Relaxed structures: GaP

Biaxial strain was applied to GaP in the (111) plane. Positive strain is tensile. The atoms and the rest of the lattice relaxed, so that the only stress is the imposed one.

GaP (F-43m), -1% biaxial strain in the (111) plane, relaxed in PBEsol (Quantum ESPRESSO):
{"group": "R3m", "cell": {"a": 3.807, "c": 9.458}, "sites": [["Ga", "3a", 0, 0, 0.9993], ["P", "3a", 0, 0, 0.7507]]}

GaP (F-43m), -1% biaxial strain in the (111) plane, relaxed in PBE+D3(BJ) (CP2K):
{"group": "R3m", "cell": {"a": 3.817, "c": 9.484}, "sites": [["Ga", "3a", 0, 0, 0.9994], ["P", "3a", 0, 0, 0.7506]]}

GaP (F-43m), -2% biaxial strain in the (111) plane, relaxed in PBEsol (Quantum ESPRESSO):
{"group": "R3m", "cell": {"a": 3.769, "c": 9.497}, "sites": [["Ga", "3a", 0, 0, 0.9986], ["P", "3a", 0, 0, 0.7514]]}

GaP (F-43m), -3% biaxial strain in the (111) plane, relaxed in PBEsol (Quantum ESPRESSO):
{"group": "R3m", "cell": {"a": 3.731, "c": 9.547}, "sites": [["Ga", "3a", 0, 0, 0.9978], ["P", "3a", 0, 0, 0.7522]]}

GaP (F-43m), -3% biaxial strain in the (111) plane, relaxed in PBE+D3(BJ) (CP2K):
{"group": "R3m", "cell": {"a": 3.74, "c": 9.573}, "sites": [["Ga", "3a", 0, 0, 0.0021], ["P", "3a", 0, 0, 0.2479]]}

GaP (F-43m), -3% biaxial strain in the (111) plane, other dimensions held, relaxed in PBEsol (Quantum ESPRESSO):
{"group": "R3m", "cell": {"a": 3.731, "c": 9.421}, "sites": [["Ga", "3a", 0, 0, 0.9984], ["P", "3a", 0, 0, 0.7516]]}
